Crystal record: In2Ga5 (R-3m)

In2Ga5 was built from In2Sn5 (R-3m) by replacing Sn by Si, then replacing Si by Ga.

Method
We optimised the atoms and lattice with plane-wave PBEsol in VASP, keeping the symmetry. For comparison we relaxed it with the machine-learned potential PET-OMAD-S.

Computing times, on virtual CPUs of a shared Intel Xeon server
Method | k-points | One run
PBEsol (VASP) | 10×10×10 | 3.3 min on 2 CPUs
PET-OMAD-S | n/a | under 1 s on 1 CPU
One run is the wall time to compute the 7-atom cell from scratch, at fixed geometry with those k-points, plus any analysis of its bands, orbitals and charges, which differs between methods.

A machine-learned potential finds that this structure, once disturbed, distorts and gains at least 15 meV per atom. In a related crystal, the density of states at E_F still moved on a denser k-mesh. The density of states is a broadened average over interpolated bands, and can be 20% or more from the value at the Fermi level itself.

Properties
Formation energy (eV/atom): PBEsol gives 0.057, PET-OMAD-S gives 0.059
Volume per atom (Å³): PBEsol gives 20.69, PET-OMAD-S gives 20.78
Density of states at E_F (states/eV per atom): PBEsol gives 0.44

It has no band gap in PBEsol, and the states at the Fermi level are mainly Ga p, In p and Ga s.

Stability
At 0 K, PET-OMAD-S finds almost no stiffness against one strain. In PBEsol it is unstable against its elements.

Structure
{"space_group": "R-3m (No. 166, hexagonal axes)", "abc_angstrom": [4.447, 4.447, 25.365], "angles": [90, 90, 120], "sites": [["In", "6c", 0, 0, 0.1337], ["Ga", "3a", 0, 0, 0], ["Ga", "6c", 0, 0, 0.2896], ["Ga", "6c", 0, 0, 0.411]]}